Relaxed structures: Y2MnPt3Si4

One point defect at a time was put into Y2MnPt3Si4: Pt vacancy (4-fold site); Si-on-Pt antisite (4-fold site). The perfect cell has 30 atoms. Its lattice was held, and the atoms relaxed.

A neutral Pt vacancy (4-fold site) in Y2MnPt3Si4 (P-4m2), 30-atom cell, spin-polarized, relaxed in r2SCAN:
{"group": "C222", "cell": {"a": 5.806, "b": 17.417, "c": 9.886}, "sites": [["Mn", "2a", 0, 0, 0], ["Mn", "4g", 0, 0.3319, 0], ["Pt", "4g", 0, 0.1646, 0], ["Pt", "4k", 0.25, 0.25, 0.3769], ["Pt", "8l", 0.2494, 0.4173, 0.6257], ["Si", "2c", 0, 0.5, 0.5], ["Si", "2d", 0, 0, 0.5], ["Si", "4h", 0, 0.1657, 0.5], ["Si", "4h", 0, 0.334, 0.5], ["Si", "4k", 0.25, 0.25, 0.1363], ["Si", "8l", 0.2443, 0.4178, 0.8677], ["Y", "4k", 0.25, 0.25, 0.7476], ["Y", "8l", 0.2498, 0.0834, 0.2489]]}

A neutral Pt vacancy (4-fold site) in Y2MnPt3Si4 (P-4m2), 30-atom cell, spin-polarized, relaxed in PBEsol:
{"group": "C222", "cell": {"a": 5.774, "b": 17.322, "c": 9.839}, "sites": [["Mn", "2a", 0, 0, 0], ["Mn", "4g", 0, 0.329, 0], ["Pt", "4g", 0, 0.1646, 0], ["Pt", "4k", 0.25, 0.25, 0.3758], ["Pt", "8l", 0.2488, 0.4186, 0.6347], ["Si", "2c", 0, 0.5, 0.5], ["Si", "2d", 0, 0, 0.5], ["Si", "4h", 0, 0.1635, 0.5], ["Si", "4h", 0, 0.336, 0.5], ["Si", "4k", 0.25, 0.25, 0.1302], ["Si", "8l", 0.2273, 0.4189, 0.8843], ["Y", "4k", 0.25, 0.25, 0.7483], ["Y", "8l", 0.2486, 0.0847, 0.244]]}

A neutral Pt vacancy (4-fold site) in Y2MnPt3Si4 (P-4m2), 30-atom cell, spin-polarized, relaxed in r2SCAN+rVV10:
{"group": "C222", "cell": {"a": 5.79, "b": 17.37, "c": 9.862}, "sites": [["Mn", "2a", 0, 0, 0], ["Mn", "4g", 0, 0.3315, 0], ["Pt", "4g", 0, 0.1645, 0], ["Pt", "4k", 0.25, 0.25, 0.377], ["Pt", "8l", 0.2494, 0.4175, 0.6265], ["Si", "2c", 0, 0.5, 0.5], ["Si", "2d", 0, 0, 0.5], ["Si", "4h", 0, 0.1654, 0.5], ["Si", "4h", 0, 0.3342, 0.5], ["Si", "4k", 0.25, 0.25, 0.1365], ["Si", "8l", 0.2423, 0.4183, 0.8689], ["Y", "4k", 0.25, 0.25, 0.7475], ["Y", "8l", 0.2494, 0.0835, 0.2487]]}

A neutral Si-on-Pt antisite (4-fold site) in Y2MnPt3Si4 (P-4m2), 30-atom cell, spin-polarized, relaxed in r2SCAN:
{"group": "C222", "cell": {"a": 5.806, "b": 17.417, "c": 9.886}, "sites": [["Mn", "2a", 0, 0, 0], ["Mn", "4g", 0, 0.336, 0], ["Pt", "4g", 0, 0.1648, 0], ["Pt", "4k", 0.25, 0.25, 0.3748], ["Pt", "8l", 0.249, 0.4167, 0.6233], ["Si", "2b", 0, 0.5, 0], ["Si", "2c", 0, 0.5, 0.5], ["Si", "2d", 0, 0, 0.5], ["Si", "4h", 0, 0.167, 0.5], ["Si", "4h", 0, 0.3326, 0.5], ["Si", "4k", 0.25, 0.25, 0.134], ["Si", "8l", 0.2466, 0.0837, 0.8608], ["Y", "4k", 0.25, 0.25, 0.7485], ["Y", "8l", 0.2497, 0.0837, 0.2546]]}

A neutral Si-on-Pt antisite (4-fold site) in Y2MnPt3Si4 (P-4m2), 30-atom cell, spin-polarized, relaxed in PBEsol:
{"group": "C222", "cell": {"a": 5.774, "b": 17.322, "c": 9.839}, "sites": [["Mn", "2a", 0, 0, 0], ["Mn", "4g", 0, 0.3375, 0], ["Pt", "4g", 0, 0.1647, 0], ["Pt", "4k", 0.25, 0.25, 0.3707], ["Pt", "8l", 0.2493, 0.4163, 0.6249], ["Si", "2b", 0, 0.5, 0], ["Si", "2c", 0, 0.5, 0.5], ["Si", "2d", 0, 0, 0.5], ["Si", "4h", 0, 0.1677, 0.5], ["Si", "4h", 0, 0.332, 0.5], ["Si", "4k", 0.25, 0.25, 0.1281], ["Si", "8l", 0.2475, 0.0838, 0.8639], ["Y", "4k", 0.25, 0.25, 0.7513], ["Y", "8l", 0.2493, 0.4168, 0.2523]]}

A neutral Si-on-Pt antisite (4-fold site) in Y2MnPt3Si4 (P-4m2), 30-atom cell, spin-polarized, relaxed in r2SCAN+rVV10:
{"group": "C222", "cell": {"a": 5.79, "b": 17.37, "c": 9.862}, "sites": [["Mn", "2a", 0, 0, 0], ["Mn", "4g", 0, 0.3361, 0], ["Pt", "4g", 0, 0.1648, 0], ["Pt", "4k", 0.25, 0.25, 0.3745], ["Pt", "8l", 0.249, 0.4167, 0.6234], ["Si", "2b", 0, 0.5, 0], ["Si", "2c", 0, 0.5, 0.5], ["Si", "2d", 0, 0, 0.5], ["Si", "4h", 0, 0.1671, 0.5], ["Si", "4h", 0, 0.3325, 0.5], ["Si", "4k", 0.25, 0.25, 0.1338], ["Si", "8l", 0.2467, 0.0837, 0.8607], ["Y", "4k", 0.25, 0.25, 0.7487], ["Y", "8l", 0.2498, 0.0836, 0.2546]]}
